Relaxed structures: Sn4Ge7Si

Biaxial strain was applied to Sn4Ge7Si in the (0001) plane. Positive strain is tensile. Indices refer to the conventional cell of the ordered crystal (P3m1). The atoms and the rest of the lattice relaxed, so that the only stress is the imposed one.

Sn4Ge7Si (P3m1), -1.6% biaxial strain in the (0001) plane, relaxed in LDA (GPAW):
{"group": "P3m1", "cell": {"a": 4.067, "c": 20.841}, "sites": [["Ge", "1b", "1/3", "2/3", 0.3258], ["Ge", "1b", "1/3", "2/3", 0.5185], ["Ge", "1b", "1/3", "2/3", 0.9803], ["Ge", "1c", "2/3", "1/3", 0.1525], ["Ge", "1c", "2/3", "1/3", 0.3631], ["Ge", "1c", "2/3", "1/3", 0.4812], ["Ge", "1c", "2/3", "1/3", 0.6675], ["Si", "1b", "1/3", "2/3", 0.6339], ["Sn", "1b", "1/3", "2/3", 0.1999], ["Sn", "1b", "1/3", "2/3", 0.8564], ["Sn", "1c", "2/3", "1/3", 0.0279], ["Sn", "1c", "2/3", "1/3", 0.793]]}

Sn4Ge7Si (P3m1), -0.8% biaxial strain in the (0001) plane, relaxed in LDA (GPAW):
{"group": "P3m1", "cell": {"a": 4.1, "c": 20.756}, "sites": [["Ge", "1b", "1/3", "2/3", 0.326], ["Ge", "1b", "1/3", "2/3", 0.5183], ["Ge", "1b", "1/3", "2/3", 0.9806], ["Ge", "1c", "2/3", "1/3", 0.1528], ["Ge", "1c", "2/3", "1/3", 0.3627], ["Ge", "1c", "2/3", "1/3", 0.4815], ["Ge", "1c", "2/3", "1/3", 0.6674], ["Si", "1b", "1/3", "2/3", 0.6343], ["Sn", "1b", "1/3", "2/3", 0.1994], ["Sn", "1b", "1/3", "2/3", 0.8561], ["Sn", "1c", "2/3", "1/3", 0.0275], ["Sn", "1c", "2/3", "1/3", 0.7935]]}

Sn4Ge7Si (P3m1), +0.8% biaxial strain in the (0001) plane, relaxed in LDA (GPAW):
{"group": "P3m1", "cell": {"a": 4.166, "c": 20.61}, "sites": [["Ge", "1b", "1/3", "2/3", 0.3262], ["Ge", "1b", "1/3", "2/3", 0.518], ["Ge", "1b", "1/3", "2/3", 0.981], ["Ge", "1c", "2/3", "1/3", 0.1533], ["Ge", "1c", "2/3", "1/3", 0.3622], ["Ge", "1c", "2/3", "1/3", 0.482], ["Ge", "1c", "2/3", "1/3", 0.6672], ["Si", "1b", "1/3", "2/3", 0.635], ["Sn", "1b", "1/3", "2/3", 0.1985], ["Sn", "1b", "1/3", "2/3", 0.8553], ["Sn", "1c", "2/3", "1/3", 0.0267], ["Sn", "1c", "2/3", "1/3", 0.7945]]}

Sn4Ge7Si (P3m1), +1.6% biaxial strain in the (0001) plane, relaxed in LDA (GPAW):
{"group": "P3m1", "cell": {"a": 4.199, "c": 20.535}, "sites": [["Ge", "1b", "1/3", "2/3", 0.3264], ["Ge", "1b", "1/3", "2/3", 0.5178], ["Ge", "1b", "1/3", "2/3", 0.9812], ["Ge", "1c", "2/3", "1/3", 0.1535], ["Ge", "1c", "2/3", "1/3", 0.362], ["Ge", "1c", "2/3", "1/3", 0.4824], ["Ge", "1c", "2/3", "1/3", 0.6672], ["Si", "1b", "1/3", "2/3", 0.6353], ["Sn", "1b", "1/3", "2/3", 0.1981], ["Sn", "1b", "1/3", "2/3", 0.8548], ["Sn", "1c", "2/3", "1/3", 0.0262], ["Sn", "1c", "2/3", "1/3", 0.795]]}

Sn4Ge7Si (P3m1), +1.6% biaxial strain in the (0001) plane, other dimensions held, relaxed in LDA (GPAW):
{"group": "P3m1", "cell": {"a": 4.199, "c": 20.683}, "sites": [["Ge", "1b", "1/3", "2/3", 0.3261], ["Ge", "1b", "1/3", "2/3", 0.5181], ["Ge", "1b", "1/3", "2/3", 0.9811], ["Ge", "1c", "2/3", "1/3", 0.1533], ["Ge", "1c", "2/3", "1/3", 0.3621], ["Ge", "1c", "2/3", "1/3", 0.4821], ["Ge", "1c", "2/3", "1/3", 0.6675], ["Si", "1b", "1/3", "2/3", 0.6351], ["Sn", "1b", "1/3", "2/3", 0.1981], ["Sn", "1b", "1/3", "2/3", 0.8551], ["Sn", "1c", "2/3", "1/3", 0.0264], ["Sn", "1c", "2/3", "1/3", 0.795]]}
